Trigonal Li2TeS from first principles

This crystal was derived from Na2TeS (P3; itself made from NaS by substitution) by replacing Na by Li.

How was it computed?
PBEsol: plane-wave DFT (GPAW), gave the structure
MACE-MPA-0: machine-learned potential, relaxed for itself

Computing times, on virtual CPUs of a shared server
Method | k-points | One run
PBEsol (GPAW) | 5×5×6 | 92 s on 2 CPUs
MACE-MPA-0 | n/a | under 1 s on 1 CPU
One run is the wall time to compute the 12-atom cell from scratch, at fixed geometry with those k-points, plus any analysis of its bands, orbitals and charges, which differs between methods.

A machine-learned potential finds that this structure, once disturbed, distorts and gains at least 24 meV per atom. The density of states is a broadened average over interpolated bands, and can be 20% or more from the value at the Fermi level itself. The orbitals' densities at the program's own Fermi level add up to more than the PBEsol density of states. Two such values in three are over 10% too low, and some by half. The formation energy's elemental references include the S8 molecule.

Where are the atoms?
Trigonal, P-3 (No. 147), with a = 7.324 Å, c = 5.498 Å
Li 6g (0.2840, 0.3380, 0.291)
S 2d (1/3, 2/3, 0.135), 1b (0, 0, 1/2)
Te 2d (2/3, 1/3, 0.310), 1a (0, 0, 0)

What does the calculation predict?
Formation energy (eV/atom): PBEsol gives −0.796, MACE-MPA-0 gives −0.819
Volume per atom (Å³): PBEsol gives 21.28, MACE-MPA-0 gives 22.44
Bulk modulus (GPa): MACE-MPA-0 gives 26
Density of states within 0.4 eV of E_F (states/eV per atom): PBEsol gives 0.22

It has no band gap in PBEsol, and the states at the Fermi level are mainly S p and Te p.

What is known of its stability?
At 0 K, MACE-MPA-0 finds no imaginary vibration in a supercell of 24 atoms.